Orthorhombic NiPSiO from first principles

NiPSiO was built from MnPSiO (Pmc21) by replacing Mn by Ni.

Method
VASP relaxed the cell in PBEsol, with PBE PAW potentials (O, Si, P, Ni), a 520 eV cutoff, Gaussian smearing of 0.1 eV. A copy was also relaxed with the machine-learned potential PET-OMat-S.

Computing times, on virtual CPUs of a shared AMD EPYC server
Method | k-points | One run
PBEsol (VASP) | 11×5×9 | not given
r2SCAN (VASP) | 11×5×9 | not given
HSE06 (VASP) | 6×3×5 | not given
PET-OMat-S | n/a | under 1 s on 1 CPU
PBEsol+DMFT (w2dynamics) | 10×8×4 | 6.7 min on 8 CPUs
One run is the wall time to compute the 8-atom cell from scratch, at fixed geometry with those k-points, plus any analysis of its bands, orbitals and charges, which differs between methods. DMFT's k-points and times are for primitive cells, which can have fewer atoms, and one run covers its bands and all the iterations of its loop.

A machine-learned potential finds that this structure, once disturbed, distorts and gains at least 23 meV per atom. The properties listed below are for a state with no moment on Ni. The formation energy's elemental references include orthorhombic P. The density of states is a broadened average over interpolated bands, and can be 20% or more from the value at the Fermi level itself.

Structure
data_NiPSiO
_symmetry_space_group_name_H-M 'Pmc21'
_symmetry_Int_Tables_number 26
_cell_length_a 3.579
_cell_length_b 7.649
_cell_length_c 4.168
_cell_angle_alpha 90
_cell_angle_beta 90
_cell_angle_gamma 90
loop_
_atom_site_label
_atom_site_fract_x
_atom_site_fract_y
_atom_site_fract_z
O1 0.5 0.5741 0.4604
Si1 0.5 0.6352 0.0787
P1 0 0.1946 0.4784
Ni1 0 0.0883 0.9827

Stability
At 0 K, PET-OMat-S finds it unstable, with imaginary vibration at the zone centre (down to 83i cm⁻¹).

Properties
Property | Method and value
Formation energy (eV/atom) | PBEsol gives −0.971
Volume per atom (Å³) | PBEsol gives 14.26, PET-OMat-S gives 15.82
Density of states at E_F (states/eV per atom) | PBEsol gives 0.33

It has no band gap in PBEsol. Dynamical mean-field theory (PBEsol+DMFT in w2dynamics; U = 8.9 eV and J = 0.93 eV on Ni d; a static U of 8 eV on O p and 2 eV on P p) describes the paramagnet at 600 K. Such results depend on U and J, and some true Mott insulators stay metals. The paramagnet is a Fermi liquid. It has a mass enhancement of 1.9 and no large unscreened d moment.